LaTiSb2 (P4/nmm)

The starting structure is a calculated one from the Open Quantum Materials Database.

The geometry is from r2SCAN (our DFT code, 500 eV cutoff) under symmetry constraints. Single-point runs followed with the hybrid HSE06 (our DFT code). Values from PBEsol (our DFT code) and the machine-learned potential PET-MAD-S 1.6 follow a separate relaxation.

Computing times, on virtual CPUs of a shared AMD EPYC server
Method | k-points | One run
r2SCAN (our DFT code) | 8×8×3 | 54 s on 1 CPU
r2SCAN (VASP) | 8×8×3 | not given
PBEsol (our DFT code) | 8×8×3 | 35 s on 1 CPU
OFR2 (VASP) | 8×8×3 | not given
r2SCAN+SOC (our DFT code) | 8×8×3 | 59 s on 2 CPUs
HSE06 (our DFT code) | 8×8×3 | 59 s on 6 CPUs
HSEsol (our DFT code) | 8×8×3 | 60 s on 6 CPUs
PET-MAD-S 1.6 | n/a | under 1 s on 1 CPU
One run is the wall time to compute the 8-atom cell from scratch, at fixed geometry with those k-points, plus any analysis of its bands, orbitals and charges, which differs between methods.

HSE06 tends to make a metal's bands too wide and its moments too large, so a GGA is often nearer to measurement. The density of states is a broadened average over interpolated bands, and can be 20% or more from the value at the Fermi level itself.

The crystal is tetragonal (P4/nmm). Its primitive cell in POSCAR format:
LaTiSb2
1.0
4.305 0 0
0 4.305 0
0 0 11.5264
Ti Sb La
2 4 2
Direct
0 0 0
0.5 0.5 0
0 0 0.5
0.5 0.5 0.5
0.5 0 0.8403
0 0.5 0.1597
0.5 0 0.2763
0 0.5 0.7237

Property | Method and value
Formation energy (eV/atom) | r2SCAN gives −0.927, PBEsol gives −0.830, PET-MAD-S 1.6 gives −0.911
Volume per atom (Å³) | r2SCAN gives 26.70, PBEsol gives 25.57, PET-MAD-S 1.6 gives 26.90
Bulk modulus (GPa) | PBEsol gives 76, PET-MAD-S 1.6 gives 66
Density of states at E_F (states/eV per atom) | r2SCAN gives 0.72, HSE06 gives 0.51, PBEsol gives 0.78
Shear modulus (GPa) | PBEsol gives 41, PET-MAD-S 1.6 gives 32
Debye temperature from elasticity (K) | PBEsol gives 271, PET-MAD-S 1.6 gives 245
Highest phonon at Γ (cm⁻¹) | PBEsol gives 245, PET-MAD-S 1.6 gives 216

It has no band gap in r2SCAN, and the states at the Fermi level are mainly Ti d. It has none in HSE06 or HSEsol either.

At 0 K, PBEsol finds no imaginary vibration at the zone centre.